Orthorhombic GeMoCSn from first principles

This crystal was derived from GeSiCSn (Pmm2; itself made from SiC by substitution) by replacing Si by Mo.

Structure relaxed by PBEsol in the program GPAW. Also run on that structure: LAK (VASP). Relaxed separately: the machine-learned potential PET-OMat-S.

Computing times, on virtual CPUs of a shared server
Method | k-points | One run
PBEsol (GPAW) | 10×12×7 | 2.8 min on 2 CPUs
LAK (VASP) | 10×12×7 | not given
PET-OMat-S | n/a | under 1 s on 1 CPU
One run is the wall time to compute the 4-atom cell from scratch, at fixed geometry with those k-points, plus any analysis of its bands, orbitals and charges, which differs between methods.

The cell's proportions changed by 27% as it relaxed. A machine-learned potential finds that this structure, once disturbed, distorts and gains at least 107 meV per atom. The density of states is a broadened average over interpolated bands, and can be 20% or more from the value at the Fermi level itself. The formation energy's elemental references include diamond-cubic C. The Fermi velocity is from interpolated bands, which at times puts it 10 to 20% too low.

The crystal is orthorhombic (Pmm2). Its primitive cell in extended XYZ format, in Å:
4
Lattice="3.4738 0 0 0 3.5854 0 0 0 6.0367" pbc="T T T"
C 1.737 1.793 2.801
Mo 1.737 0 1.961
Ge 0 0 0.167
Sn 0 1.793 4.126

At 0 K, local-orbital PBE in the program CP2K finds no imaginary vibration at the zone centre, though PET-OMat-S finds it unstable, with imaginary vibration in a supercell of 64 atoms (down to 88i cm⁻¹). In PBEsol it is unstable against its elements.

Property | Method and value
Formation energy (eV/atom) | PBEsol gives 0.653, PET-OMat-S gives 0.640
Volume per atom (Å³) | PBEsol gives 18.80, PET-OMat-S gives 19.37
Bulk modulus (GPa) | PET-OMat-S gives 90
Density of states at E_F (states/eV per atom) | PBEsol gives 0.50, LAK gives 0.43
Highest phonon at Γ (cm⁻¹) | PET-OMat-S gives 586
Mean Fermi velocity (10⁵ m/s) | PBEsol gives 4.7, LAK gives 5.2

It has no band gap in PBEsol, and the states at the Fermi level are mainly Mo d.